Hexagonal WCr3N4 from first principles

WCr3N4 was modelled from WMo3N4 (P-6m2; itself made from MoN by substitution) by replacing Mo by Cr.

How was it computed?
We optimised the atoms and lattice with plane-wave PBE in VASP, keeping the symmetry. For comparison we relaxed it with the machine-learned potential MACE-MPA-0, MS2 (VASP) and PBEsol (GPAW).

Computing times, on virtual CPUs of a shared server
Method | k-points | One run
PBE (VASP) | 15×15×3 | not given
PBEsol (GPAW) | 15×15×3 | 72 s on 6 CPUs
MS2 (VASP) | 15×15×3 | not given
MACE-MPA-0 | n/a | under 1 s on 1 CPU
One run is the wall time to compute the 8-atom cell from scratch, at fixed geometry with those k-points, plus any analysis of its bands, orbitals and charges, which differs between methods.

The density of states is a broadened average over interpolated bands, and can be 20% or more from the value at the Fermi level itself. The properties listed below are for a state without spin. A further run found that under PBE a magnetic state lies lower, so the missing moment comes from the set-up and isn't that functional's prediction.

Where are the atoms?
Hexagonal, P-6m2 (No. 187), with a = 2.771 Å, c = 10.555 Å
N 2h (1/3, 2/3, 0.1213), 2i (2/3, 1/3, 0.3686)
Cr 1a (0, 0, 0), 2g (0, 0, 0.2396)
W 1b (0, 0, 1/2)

What does the calculation predict?
Property | PBE | MACE-MPA-0 | MS2 | PBEsol
Formation energy (eV/atom) | −0.441 | −0.429 | −0.440 | n/a
Volume per atom (Å³) | 8.77 | 8.85 | 8.63 | 8.51
Bulk modulus (GPa) | n/a | 280 | n/a | n/a
Density of states at E_F (states/eV per atom) | 0.70 | n/a | 0.56 | 0.66

It has no band gap in PBE, and the states at the Fermi level are mainly Cr d.

What is known of its stability?
At 0 K, MACE-MPA-0 finds no imaginary vibration in a supercell of 32 atoms.